Relaxed structures: TiAl

In TiAl, every Ti atom was replaced by Nb, Ta or W. Each began in the structure of TiAl, and the atoms and the lattice relaxed within its symmetry.

TiAl (P-6m2), relaxed in r2SCAN (VASP):
{"group": "P-6m2", "cell": {"a": 2.87, "c": 4.627}, "sites": [["Al", "1a", 0, 0, 0], ["Ti", "1d", "1/3", "2/3", 0.5]]}

TiAl (P-6m2), relaxed in SG4 (VASP):
{"group": "P-6m2", "cell": {"a": 2.853, "c": 4.614}, "sites": [["Al", "1a", 0, 0, 0], ["Ti", "1d", "1/3", "2/3", 0.5]]}

TiAl (P-6m2), relaxed in LDA (VASP):
{"group": "P-6m2", "cell": {"a": 2.813, "c": 4.596}, "sites": [["Al", "1a", 0, 0, 0], ["Ti", "1d", "1/3", "2/3", 0.5]]}

TiAl (P-6m2), relaxed in LAK (VASP):
{"group": "P-6m2", "cell": {"a": 2.913, "c": 4.62}, "sites": [["Al", "1a", 0, 0, 0], ["Ti", "1d", "1/3", "2/3", 0.5]]}

NbAl (P-6m2), relaxed in r2SCAN (VASP):
{"group": "P-6m2", "cell": {"a": 2.924, "c": 4.639}, "sites": [["Al", "1a", 0, 0, 0], ["Nb", "1d", "1/3", "2/3", 0.5]]}

NbAl (P-6m2), relaxed in SG4 (VASP):
{"group": "P-6m2", "cell": {"a": 2.911, "c": 4.607}, "sites": [["Al", "1a", 0, 0, 0], ["Nb", "1d", "1/3", "2/3", 0.5]]}

TaAl (P-6m2), relaxed in r2SCAN (VASP):
{"group": "P-6m2", "cell": {"a": 2.92, "c": 4.618}, "sites": [["Al", "1a", 0, 0, 0], ["Ta", "1d", "1/3", "2/3", 0.5]]}

TaAl (P-6m2), relaxed in SG4 (VASP):
{"group": "P-6m2", "cell": {"a": 2.911, "c": 4.599}, "sites": [["Al", "1a", 0, 0, 0], ["Ta", "1d", "1/3", "2/3", 0.5]]}

TaAl (P-6m2), relaxed in LDA (VASP):
{"group": "P-6m2", "cell": {"a": 2.891, "c": 4.568}, "sites": [["Al", "1a", 0, 0, 0], ["Ta", "1d", "1/3", "2/3", 0.5]]}

TaAl (P-6m2), relaxed in LAK (VASP):
{"group": "P-6m2", "cell": {"a": 2.948, "c": 4.645}, "sites": [["Al", "1a", 0, 0, 0], ["Ta", "1d", "1/3", "2/3", 0.5]]}

WAl (P-6m2), relaxed in r2SCAN (VASP):
{"group": "P-6m2", "cell": {"a": 2.832, "c": 4.442}, "sites": [["Al", "1a", 0, 0, 0], ["W", "1d", "1/3", "2/3", 0.5]]}

WAl (P-6m2), relaxed in PBEsol (Quantum ESPRESSO):
{"group": "P-6m2", "cell": {"a": 2.824, "c": 4.416}, "sites": [["Al", "1a", 0, 0, 0], ["W", "1d", "1/3", "2/3", 0.5]]}

WAl (P-6m2), relaxed in SG4 (VASP):
{"group": "P-6m2", "cell": {"a": 2.827, "c": 4.422}, "sites": [["Al", "1a", 0, 0, 0], ["W", "1d", "1/3", "2/3", 0.5]]}

WAl (P-6m2), held on the lattice of TiAl, relaxed in r2SCAN (VASP):
{"group": "P-6m2", "cell": {"a": 2.87, "c": 4.627}, "sites": [["Al", "1a", 0, 0, 0], ["W", "1d", "1/3", "2/3", 0.5]]}

WAl (P-6m2), held on the lattice of TiAl, relaxed in PBEsol (Quantum ESPRESSO):
{"group": "P-6m2", "cell": {"a": 2.847, "c": 4.615}, "sites": [["Al", "1a", 0, 0, 0], ["W", "1d", "1/3", "2/3", 0.5]]}

WAl (P-6m2), held on the lattice of TiAl, relaxed in SG4 (VASP):
{"group": "P-6m2", "cell": {"a": 2.853, "c": 4.614}, "sites": [["Al", "1a", 0, 0, 0], ["W", "1d", "1/3", "2/3", 0.5]]}
